Relaxed structures: MnFe2Ga3

In MnFe2Ga3, one Fe atom in 12 was replaced by Co, Zn or Ru. All runs used one cell of 36 atoms, in which the atoms and the lattice relaxed.

MnFe2Ga3 (Cmmm), spin-polarized, relaxed in HSE06:
{"group": "Cmmm", "cell": {"a": 3.796, "b": 11.541, "c": 3.836}, "sites": [["Fe", "4i", 0, 0.3283, 0], ["Ga", "2c", 0, 0.5, 0.5], ["Ga", "4j", 0, 0.1672, 0.5], ["Mn", "2a", 0, 0, 0]]}

Co substituting for Fe in MnFe2Ga3 (Cmmm), 1 in 12, spin-polarized, relaxed in r2SCAN:
{"group": "Amm2", "cell": {"a": 7.482, "b": 11.193, "c": 11.348}, "sites": [["Co", "2a", 0, 0, 0.9965], ["Fe", "2a", 0, 0, 0.3383], ["Fe", "2b", 0.5, 0, 0.3374], ["Fe", "2b", 0.5, 0, 0.9963], ["Fe", "4d", 0, 0.166, 0.8362], ["Fe", "4d", 0, 0.1686, 0.4965], ["Fe", "4e", 0.5, 0.1664, 0.8369], ["Fe", "4e", 0.5, 0.167, 0.4963], ["Ga", "4c", 0.2493, 0, 0.4995], ["Ga", "4c", 0.2501, 0, 0.8334], ["Ga", "4c", 0.2503, 0, 0.1673], ["Ga", "8f", 0.2497, 0.1654, 0.9996], ["Ga", "8f", 0.25, 0.1671, 0.3337], ["Ga", "8f", 0.25, 0.1669, 0.6664], ["Mn", "2a", 0, 0, 0.6659], ["Mn", "2b", 0.5, 0, 0.666], ["Mn", "4d", 0, 0.166, 0.1673], ["Mn", "4e", 0.5, 0.1666, 0.1668]]}

Co substituting for Fe in MnFe2Ga3 (Cmmm), 1 in 12, spin-polarized, relaxed in PBEsol:
{"group": "Amm2", "cell": {"a": 7.222, "b": 11.117, "c": 11.151}, "sites": [["Co", "2a", 0, 0, 0.9999], ["Fe", "2a", 0, 0, 0.3359], ["Fe", "2b", 0.5, 0, 0.3342], ["Fe", "2b", 0.5, 0, 0.9982], ["Fe", "4d", 0, 0.1656, 0.4985], ["Fe", "4d", 0, 0.1687, 0.8332], ["Fe", "4e", 0.5, 0.1657, 0.8356], ["Fe", "4e", 0.5, 0.1673, 0.4987], ["Ga", "4c", 0.2454, 0, 0.835], ["Ga", "4c", 0.2471, 0, 0.1663], ["Ga", "4c", 0.2507, 0, 0.4991], ["Ga", "8f", 0.2463, 0.1662, 0.9989], ["Ga", "8f", 0.2508, 0.1666, 0.6666], ["Ga", "8f", 0.2511, 0.1665, 0.3343], ["Mn", "2a", 0, 0, 0.6657], ["Mn", "2b", 0.5, 0, 0.6675], ["Mn", "4d", 0, 0.1675, 0.1675], ["Mn", "4e", 0.5, 0.1661, 0.1659]]}

Co substituting for Fe in MnFe2Ga3 (Cmmm), 1 in 12, spin-polarized, relaxed in HSE06:
{"group": "Amm2", "cell": {"a": 7.684, "b": 11.325, "c": 11.582}, "sites": [["Co", "2a", 0, 0, 0.9942], ["Fe", "2a", 0, 0, 0.3403], ["Fe", "2b", 0.5, 0, 0.3386], ["Fe", "2b", 0.5, 0, 0.9948], ["Fe", "4d", 0, 0.1661, 0.8374], ["Fe", "4d", 0, 0.1693, 0.4957], ["Fe", "4e", 0.5, 0.1666, 0.8381], ["Fe", "4e", 0.5, 0.1668, 0.4948], ["Ga", "4c", 0.2505, 0, 0.4993], ["Ga", "4c", 0.2518, 0, 0.1686], ["Ga", "4c", 0.2521, 0, 0.8321], ["Ga", "8f", 0.2501, 0.1671, 0.3343], ["Ga", "8f", 0.2501, 0.1671, 0.6664], ["Ga", "8f", 0.2503, 0.1646, 0.9993], ["Mn", "2a", 0, 0, 0.6653], ["Mn", "2b", 0.5, 0, 0.6658], ["Mn", "4d", 0, 0.1656, 0.1676], ["Mn", "4e", 0.5, 0.1667, 0.1669]]}

Zn substituting for Fe in MnFe2Ga3 (Cmmm), 1 in 12, spin-polarized, relaxed in r2SCAN:
{"group": "Amm2", "cell": {"a": 7.524, "b": 11.263, "c": 11.322}, "sites": [["Fe", "2a", 0, 0, 0.337], ["Fe", "2b", 0.5, 0, 0.3382], ["Fe", "2b", 0.5, 0, 0.9959], ["Fe", "4d", 0, 0.1658, 0.8381], ["Fe", "4d", 0, 0.1664, 0.4962], ["Fe", "4e", 0.5, 0.1652, 0.4961], ["Fe", "4e", 0.5, 0.1674, 0.836], ["Ga", "4c", 0.2493, 0, 0.4995], ["Ga", "4c", 0.254, 0, 0.8319], ["Ga", "4c", 0.2554, 0, 0.1693], ["Ga", "8f", 0.2489, 0.1665, 0.334], ["Ga", "8f", 0.2491, 0.1662, 0.6664], ["Ga", "8f", 0.2547, 0.169, 0.9993], ["Mn", "2a", 0, 0, 0.6665], ["Mn", "2b", 0.5, 0, 0.6653], ["Mn", "4d", 0, 0.166, 0.166], ["Mn", "4e", 0.5, 0.1676, 0.1671], ["Zn", "2a", 0, 0, 0.998]]}

Zn substituting for Fe in MnFe2Ga3 (Cmmm), 1 in 12, spin-polarized, relaxed in PBEsol:
{"group": "Amm2", "cell": {"a": 7.279, "b": 11.134, "c": 11.182}, "sites": [["Fe", "2a", 0, 0, 0.335], ["Fe", "2b", 0.5, 0, 0.3369], ["Fe", "2b", 0.5, 0, 0.9981], ["Fe", "4d", 0, 0.163, 0.8385], ["Fe", "4d", 0, 0.1664, 0.4979], ["Fe", "4e", 0.5, 0.1644, 0.4984], ["Fe", "4e", 0.5, 0.1679, 0.8334], ["Ga", "4c", 0.2481, 0, 0.499], ["Ga", "4c", 0.256, 0, 0.1698], ["Ga", "4c", 0.2565, 0, 0.8316], ["Ga", "8f", 0.2476, 0.167, 0.3338], ["Ga", "8f", 0.2478, 0.1666, 0.6668], ["Ga", "8f", 0.256, 0.1697, 0.9991], ["Mn", "2a", 0, 0, 0.6668], ["Mn", "2b", 0.5, 0, 0.6644], ["Mn", "4d", 0, 0.1647, 0.1644], ["Mn", "4e", 0.5, 0.1678, 0.1673], ["Zn", "2a", 0, 0, 0.9996]]}

Zn substituting for Fe in MnFe2Ga3 (Cmmm), 1 in 12, spin-polarized, relaxed in HSE06:
{"group": "Amm2", "cell": {"a": 7.716, "b": 11.434, "c": 11.54}, "sites": [["Fe", "2a", 0, 0, 0.338], ["Fe", "2b", 0.5, 0, 0.3392], ["Fe", "2b", 0.5, 0, 0.9951], ["Fe", "4d", 0, 0.167, 0.8383], ["Fe", "4d", 0, 0.1673, 0.4955], ["Fe", "4e", 0.5, 0.1652, 0.4946], ["Fe", "4e", 0.5, 0.1677, 0.8373], ["Ga", "4c", 0.2496, 0, 0.4991], ["Ga", "4c", 0.2547, 0, 0.169], ["Ga", "4c", 0.2552, 0, 0.832], ["Ga", "8f", 0.2492, 0.1662, 0.3345], ["Ga", "8f", 0.2495, 0.1662, 0.6669], ["Ga", "8f", 0.2553, 0.1687, 0.9991], ["Mn", "2a", 0, 0, 0.6664], ["Mn", "2b", 0.5, 0, 0.665], ["Mn", "4d", 0, 0.1669, 0.1671], ["Mn", "4e", 0.5, 0.1674, 0.1672], ["Zn", "2a", 0, 0, 0.9942]]}

Ru substituting for Fe in MnFe2Ga3 (Cmmm), 1 in 12, spin-polarized, relaxed in r2SCAN (doubtful: two programs disagree under PBEsol):
{"group": "Amm2", "cell": {"a": 7.482, "b": 11.259, "c": 11.383}, "sites": [["Fe", "2a", 0, 0, 0.3387], ["Fe", "2b", 0.5, 0, 0.3366], ["Fe", "2b", 0.5, 0, 0.9961], ["Fe", "4d", 0, 0.1672, 0.4967], ["Fe", "4d", 0, 0.1704, 0.833], ["Fe", "4e", 0.5, 0.1664, 0.8379], ["Fe", "4e", 0.5, 0.167, 0.4966], ["Ga", "4c", 0.2487, 0, 0.1673], ["Ga", "4c", 0.2499, 0, 0.8328], ["Ga", "4c", 0.2502, 0, 0.4997], ["Ga", "8f", 0.2495, 0.1674, 0.9994], ["Ga", "8f", 0.2516, 0.1666, 0.6667], ["Ga", "8f", 0.2517, 0.1665, 0.3337], ["Mn", "2a", 0, 0, 0.666], ["Mn", "2b", 0.5, 0, 0.667], ["Mn", "4d", 0, 0.1688, 0.1698], ["Mn", "4e", 0.5, 0.1667, 0.1669], ["Ru", "2a", 0, 0, 0.9953]]}

Ru substituting for Fe in MnFe2Ga3 (Cmmm), 1 in 12, spin-polarized, relaxed in PBEsol (doubtful: two programs disagree under PBEsol):
{"group": "Amm2", "cell": {"a": 7.271, "b": 11.134, "c": 11.183}, "sites": [["Fe", "2a", 0, 0, 0.3357], ["Fe", "2b", 0.5, 0, 0.3349], ["Fe", "2b", 0.5, 0, 0.9987], ["Fe", "4d", 0, 0.1667, 0.4989], ["Fe", "4d", 0, 0.1711, 0.8309], ["Fe", "4e", 0.5, 0.1664, 0.4989], ["Fe", "4e", 0.5, 0.1666, 0.8349], ["Ga", "4c", 0.2499, 0, 0.4993], ["Ga", "4c", 0.2507, 0, 0.168], ["Ga", "4c", 0.2511, 0, 0.833], ["Ga", "8f", 0.2513, 0.1678, 0.9989], ["Ga", "8f", 0.2514, 0.1666, 0.6665], ["Ga", "8f", 0.2517, 0.1663, 0.3344], ["Mn", "2a", 0, 0, 0.6665], ["Mn", "2b", 0.5, 0, 0.6666], ["Mn", "4d", 0, 0.1694, 0.1698], ["Mn", "4e", 0.5, 0.1667, 0.1668], ["Ru", "2a", 0, 0, 0.9976]]}

Ru substituting for Fe in MnFe2Ga3 (Cmmm), 1 in 12, spin-polarized, relaxed in HSE06:
{"group": "Amm2", "cell": {"a": 7.686, "b": 11.405, "c": 11.565}, "sites": [["Fe", "2a", 0, 0, 0.3408], ["Fe", "2b", 0.5, 0, 0.3377], ["Fe", "2b", 0.5, 0, 0.9954], ["Fe", "4d", 0, 0.1667, 0.495], ["Fe", "4d", 0, 0.1702, 0.8352], ["Fe", "4e", 0.5, 0.1654, 0.8399], ["Fe", "4e", 0.5, 0.1667, 0.4956], ["Ga", "4c", 0.2469, 0, 0.8331], ["Ga", "4c", 0.2472, 0, 0.1665], ["Ga", "4c", 0.2506, 0, 0.4994], ["Ga", "8f", 0.2472, 0.1671, 0.9991], ["Ga", "8f", 0.2514, 0.1665, 0.6669], ["Ga", "8f", 0.2519, 0.1663, 0.3337], ["Mn", "2a", 0, 0, 0.6653], ["Mn", "2b", 0.5, 0, 0.6677], ["Mn", "4d", 0, 0.1678, 0.1687], ["Mn", "4e", 0.5, 0.1677, 0.167], ["Ru", "2a", 0, 0, 0.9938]]}
